Relaxed structures: Ti2V2Mn

Films of Ti2V2Mn with (110) faces were cut to different thicknesses. Each has the bulk's composition, and bare surfaces. Indices refer to the conventional cell of the ordered crystal (I4/mmm). The in-plane lattice was held at the bulk's, and all atoms relaxed.

The (110) surface of Ti2V2Mn (I4/mmm), 4.3 Å film, spin-polarized, relaxed in r2SCAN (doubtful):
10
Lattice="4.309 0 0 -2.1545 7.5557 0 0 0 15.1271" pbc="T T F"
Ti 0 1.54 6.351
Ti 2.155 6.016 6.351
V 2.155 3.123 6.631
V 0 4.433 6.631
Mn 2.155 0 6.69
Mn 0 0 8.437
V 0 3.123 8.496
V 2.155 4.433 8.496
Ti 2.155 1.54 8.776
Ti 0 6.016 8.776

The (110) surface of Ti2V2Mn (I4/mmm), 4.3 Å film, spin-polarized, relaxed in PBEsol:
10
Lattice="4.2542 0 0 -2.1271 7.5134 0 0 0 15.1271" pbc="T T F"
Ti 0 1.443 6.493
Ti 2.127 6.071 6.493
V 2.127 3.092 6.656
V 0 4.422 6.656
Mn 2.127 0 6.76
Mn 0 0 8.367
V 0 3.092 8.471
V 2.127 4.422 8.471
Ti 2.127 1.443 8.634
Ti 0 6.071 8.634

The (110) surface of Ti2V2Mn (I4/mmm), 6.4 Å film, spin-polarized, relaxed in r2SCAN (doubtful):
15
Lattice="4.309 0 0 -2.1545 7.5557 0 0 0 17.2542" pbc="T T F"
Ti 0 1.479 6.38
Ti 2.155 6.077 6.38
Mn 2.155 0 6.54
V 2.155 3.15 6.565
V 0 4.405 6.565
Mn 0 0 8.627
Ti 2.155 1.516 8.627
V 0 3.098 8.627
V 2.155 4.458 8.627
Ti 0 6.04 8.627
Mn 2.155 0 10.714
V 2.155 3.15 10.689
V 0 4.405 10.689
Ti 0 1.479 10.874
Ti 2.155 6.077 10.874

The (110) surface of Ti2V2Mn (I4/mmm), 6.4 Å film, spin-polarized, relaxed in PBEsol:
15
Lattice="4.2542 0 0 -2.1271 7.5134 0 0 0 17.2542" pbc="T T F"
Ti 0 1.417 6.544
Ti 2.127 6.096 6.544
V 2.127 3.111 6.605
V 0 4.403 6.605
Mn 2.127 0 6.655
Mn 0 0 8.627
Ti 2.127 1.464 8.627
V 0 3.08 8.627
V 2.127 4.434 8.627
Ti 0 6.049 8.627
Mn 2.127 0 10.599
V 2.127 3.111 10.65
V 0 4.403 10.65
Ti 0 1.417 10.71
Ti 2.127 6.096 10.71
